Sr2Ca2SiGeO8 (C2)

This crystal was derived from Sr2GeO4 (Fddd) by replacing 50% of the Ge by Si in an ordered pattern, then replacing 50% of the Sr by Ca in an ordered pattern.

How was it computed?
HSE06: hybrid DFT (our DFT code), gave the structure
r2SCAN: meta-GGA DFT (our DFT code), relaxed for itself
MACE-MPA-0: machine-learned potential, relaxed for itself

Computing times, on virtual CPUs of a shared AMD EPYC server
Method | k-points | One run
HSE06 (our DFT code) | 3×3×3 | 81 s on 1 CPU
r2SCAN (our DFT code) | 5×5×5 | 2 min on 1 CPU
r2SCAN+D3(BJ) (our DFT code) | 5×5×5 | 80 s on 1 CPU
HISS (our DFT code) | 3×3×3 | 98 s on 1 CPU
HSE06+BSE (VASP) | 4×4×4 | not given
MACE-MPA-0 | n/a | under 1 s on 1 CPU
One run is the wall time to compute the 14-atom cell from scratch, at fixed geometry with those k-points, plus any analysis of its bands, orbitals and charges, which differs between methods. Semilocal runs correct the energies, forces and stresses of HSE06 (our DFT code) and HISS (our DFT code) for a coarse k-mesh, and a single run's time leaves them out. The time of a method with +BSE in its name includes its semilocal bands and screening, but not the run whose gap it borrows.

The HSE06 k-mesh is coarse, which can put its gap about 0.05 eV off.

Where are the atoms?
The crystal is monoclinic (C2). Its primitive cell in POSCAR format:
Sr2Ca2SiGeO8
1.0
0.0113 6.3162 -5.0576
3.1828 6.3219 0
3.1715 0.0057 -5.0576
O Si Ge Ca Sr
8 1 1 2 2
Direct
0.28 0.846 0.5091
0.9102 0.4376 0.7958
0.8366 0.3206 0.3861
0.4244 0.9558 0.878
0.3861 0.4567 0.8366
0.878 0.7418 0.4244
0.5091 0.3649 0.28
0.7958 0.8564 0.9102
0.751 0.749 0.751
0.5013 0.4987 0.5013
0.0579 0.4421 0.0579
0.8086 0.1914 0.8086
0.1806 0.8194 0.1806
0.4303 0.0697 0.4303

What does the calculation predict?
Property | Method and value
Band gap (eV) | HSE06 gives 5.54, r2SCAN gives 4.51
Formation energy (eV/atom) | HSE06 gives −2.853, r2SCAN gives −3.013, MACE-MPA-0 gives −2.932
Volume per atom (Å³) | HSE06 gives 14.47, r2SCAN gives 14.40, MACE-MPA-0 gives 15.00
Bulk modulus (GPa) | MACE-MPA-0 gives 85
Harmonic-mean electron mass (m_e) | r2SCAN gives 0.435
Shear modulus (GPa) | MACE-MPA-0 gives 38

In HSE06 the gap is indirect. Excitons were added by the Bethe-Salpeter equation (HSE06+BSE, in VASP), on PBEsol bands moved rigidly to the gap of HSE06. The equation's k-mesh and limited bands can put its refractive index 5% off, or 10% near the absorption edge. HSE06's gap is often 1 to 3 eV too narrow in a wide-gap crystal, and about 1 eV in a thin film, which puts the excitons too low by as much, and an index up to 15% too high. In HSE06+BSE, the mean refractive index at 589 nm is 1.84.

What is known of its stability?
At 0 K, HSE06 finds no imaginary vibration at the zone centre.